Relaxed structures: ZrNbRu2

One point defect at a time was put into ZrNbRu2: Nb-on-Zr antisite; Ru-on-Zr antisite; Nb-on-Ru antisite. The perfect cell has 32 atoms. Its lattice was held, and the atoms relaxed.

A neutral Nb-on-Zr antisite in ZrNbRu2 (P4/mmm), 32-atom cell, relaxed in r2SCAN:
{"group": "I4/mmm", "cell": {"a": 9.024, "c": 12.959}, "sites": [["Nb", "2a", 0, 0, 0], ["Nb", "4d", 0, 0.5, 0.25], ["Nb", "4e", 0, 0, 0.2533], ["Nb", "8f", 0.25, 0.25, 0.25], ["Ru", "16n", 0, 0.247, 0.1413], ["Ru", "16n", 0, 0.251, 0.3744], ["Zr", "2b", 0, 0, 0.5], ["Zr", "4c", 0, 0.5, 0], ["Zr", "8h", 0.2372, 0.2372, 0]]}

A neutral Nb-on-Zr antisite in ZrNbRu2 (P4/mmm), 32-atom cell, relaxed in PBEsol:
{"group": "I4/mmm", "cell": {"a": 8.947, "c": 12.91}, "sites": [["Nb", "2a", 0, 0, 0], ["Nb", "4d", 0, 0.5, 0.25], ["Nb", "4e", 0, 0, 0.2536], ["Nb", "8f", 0.25, 0.25, 0.25], ["Ru", "16n", 0, 0.2469, 0.1401], ["Ru", "16n", 0, 0.2508, 0.3743], ["Zr", "2b", 0, 0, 0.5], ["Zr", "4c", 0, 0.5, 0], ["Zr", "8h", 0.2381, 0.2381, 0]]}

A neutral Ru-on-Zr antisite in ZrNbRu2 (P4/mmm), 32-atom cell, relaxed in r2SCAN:
{"group": "I4/mmm", "cell": {"a": 9.024, "c": 12.959}, "sites": [["Nb", "4d", 0, 0.5, 0.25], ["Nb", "4e", 0, 0, 0.241], ["Nb", "8f", 0.25, 0.25, 0.25], ["Ru", "2a", 0, 0, 0], ["Ru", "16n", 0, 0.2499, 0.374], ["Ru", "16n", 0, 0.2562, 0.143], ["Zr", "2b", 0, 0, 0.5], ["Zr", "4c", 0, 0.5, 0], ["Zr", "8h", 0.2271, 0.2271, 0]]}

A neutral Ru-on-Zr antisite in ZrNbRu2 (P4/mmm), 32-atom cell, relaxed in PBEsol:
{"group": "I4/mmm", "cell": {"a": 8.947, "c": 12.91}, "sites": [["Nb", "4d", 0, 0.5, 0.25], ["Nb", "4e", 0, 0, 0.2427], ["Nb", "8f", 0.25, 0.25, 0.25], ["Ru", "2a", 0, 0, 0], ["Ru", "16n", 0, 0.2497, 0.3742], ["Ru", "16n", 0, 0.2556, 0.1424], ["Zr", "2b", 0, 0, 0.5], ["Zr", "4c", 0, 0.5, 0], ["Zr", "8h", 0.228, 0.228, 0]]}

A neutral Nb-on-Ru antisite in ZrNbRu2 (P4/mmm), 32-atom cell, relaxed in r2SCAN:
{"group": "I4mm", "cell": {"a": 9.024, "c": 12.959}, "sites": [["Nb", "2a", 0, 0, 0.119], ["Nb", "8d", 0, 0.2475, 0.0002], ["Nb", "8d", 0, 0.2511, 0.5], ["Ru", "2a", 0, 0, 0.3811], ["Ru", "2a", 0, 0, 0.6197], ["Ru", "2a", 0, 0, 0.8749], ["Ru", "4b", 0, 0.5, 0.1199], ["Ru", "4b", 0, 0.5, 0.3796], ["Ru", "8c", 0.2467, 0.2467, 0.621], ["Ru", "8c", 0.2493, 0.2493, 0.38], ["Zr", "8d", 0, 0.2503, 0.7504], ["Zr", "8d", 0, 0.2514, 0.25]]}

A neutral Nb-on-Ru antisite in ZrNbRu2 (P4/mmm), 32-atom cell, relaxed in PBEsol:
{"group": "I4mm", "cell": {"a": 8.947, "c": 12.91}, "sites": [["Nb", "2a", 0, 0, 0.1193], ["Nb", "8d", 0, 0.2482, 0.0002], ["Nb", "8d", 0, 0.2509, 0.5], ["Ru", "2a", 0, 0, 0.3808], ["Ru", "2a", 0, 0, 0.6196], ["Ru", "2a", 0, 0, 0.8757], ["Ru", "4b", 0, 0.5, 0.1197], ["Ru", "4b", 0, 0.5, 0.3798], ["Ru", "8c", 0.2469, 0.2469, 0.6208], ["Ru", "8c", 0.2494, 0.2494, 0.38], ["Zr", "8d", 0, 0.2503, 0.7503], ["Zr", "8d", 0, 0.2516, 0.2502]]}
